TaBiAs2O10 (Pm)

This crystal was modelled from TaNbV2O10 (Pm; itself made from Ta2O5 by substitution) by replacing Nb by Bi, then replacing V by As.

PBE: plane-wave DFT (VASP), gave the structure
MACE-MPA-0: machine-learned potential, relaxed for itself

Computing times, on virtual CPUs of a shared server
Method | k-points | One run
PBE (VASP) | 8×8×3 | 5.7 min on 2 CPUs
r2SCAN (VASP) | 8×8×3 | 10 min on 2 CPUs
MACE-MPA-0 | n/a | under 1 s on 1 CPU
One run is the wall time to compute the 14-atom cell from scratch, at fixed geometry with those k-points, plus any analysis of its bands, orbitals and charges, which differs between methods.

An atom moved by 1.3 Å as the cell relaxed, so its bonds may not be those that it was built with. A machine-learned potential finds that this structure, once disturbed, distorts and gains at least 24 meV per atom.

Method | Formation energy (eV/atom) | Volume per atom (Å³)
PBE | −1.255 | 13.50
MACE-MPA-0 | n/a | 13.61

It has no band gap in PBE.

At 0 K, MACE-MPA-0 finds it unstable, with imaginary vibration at the zone centre (down to 101i cm⁻¹).

The crystal is monoclinic (Pm). Its primitive cell in POSCAR format:
TaBiAs2O10
1.0
0 -3.8273 -0.1203
-3.7983 0 0
0 -0.3844 -13.017
O As Bi Ta
10 2 1 1
Direct
0.0122 0.5 0.8118
0.0333 0 0.6937
0.0758 0 0.3429
0.1039 0.5 0.2188
0.1756 0 0.0615
0.5917 0.5 0.3405
0.5359 0.5 0.6394
0.0697 0.5 0.4977
0.9063 0 0.988
0.5097 0 0.8483
0.0594 0 0.8495
0.127 0.5 0.3638
0.7746 0 0.1966
0.0249 0.5 0.6474

Ta has 6 O at 1.88 to 2.14 Å; Bi has 4 O at 2.26 to 2.31 Å; As has 6 O at 1.72 to 2.11 Å.